Relaxed structures: LaGa2

The outermost plane of Ga on both faces of a (10-11) film of LaGa2 was replaced by Li, Pd or Ag. The film has 9 atoms in its cell. They relaxed, at the in-plane lattice that an earlier step gave it.

A (10-11) film of LaGa2, about 9 Å thick, relaxed in PBE (Quantum ESPRESSO):
9
Lattice="4.347 0 0 -2.1735 5.8317 0 0 0 19.6997" pbc="T T F"
Ga 0 4.58 6.636
La 2.174 2.348 7.007
Ga 2.174 5.623 7.457
Ga 0 1.586 9.284
La 0 4.829 9.85
Ga 2.174 2.241 10.415
Ga 2.174 4.036 12.243
La 0 1.478 12.693
Ga 0 5.078 13.063

A (10-11) film of LaGa2, about 9 Å thick, with Li for the outermost Ga, relaxed in PBE (Quantum ESPRESSO):
9
Lattice="4.347 0 0 -2.1735 5.8317 0 0 0 19.4507" pbc="T T F"
Li 0 5.129 5.868
La 2.174 2.487 7.091
Ga 2.174 5.627 7.275
Ga 0 1.5 9.179
La 0 4.829 9.725
Ga 2.174 2.326 10.272
Ga 2.174 4.032 12.176
La 0 1.34 12.36
Li 0 4.529 13.583

A (10-11) film of LaGa2, about 9 Å thick, with Pd for the outermost Ga, relaxed in PBE (Quantum ESPRESSO):
9
Lattice="4.347 0 0 -2.1735 5.8317 0 0 0 19.4507" pbc="T T F"
Pd 0 4.715 6.679
La 2.174 2.514 6.989
Ga 0 0.039 7.097
Ga 0 1.356 9.337
La 0 4.829 9.725
Ga 2.174 2.47 10.113
Ga 2.174 3.788 12.354
La 0 1.312 12.462
Pd 0 4.943 12.771

A (10-11) film of LaGa2, about 9 Å thick, with Ag for the outermost Ga, relaxed in PBE (Quantum ESPRESSO):
9
Lattice="4.347 0 0 -2.1735 5.8317 0 0 0 19.4507" pbc="T T F"
Ag 0 4.805 6.3
La 2.174 2.408 6.972
Ga 2.174 5.644 7.352
Ga 0 1.501 9.22
La 0 4.829 9.725
Ga 2.174 2.326 10.231
Ga 2.174 4.014 12.099
La 0 1.418 12.479
Ag 0 4.854 13.15
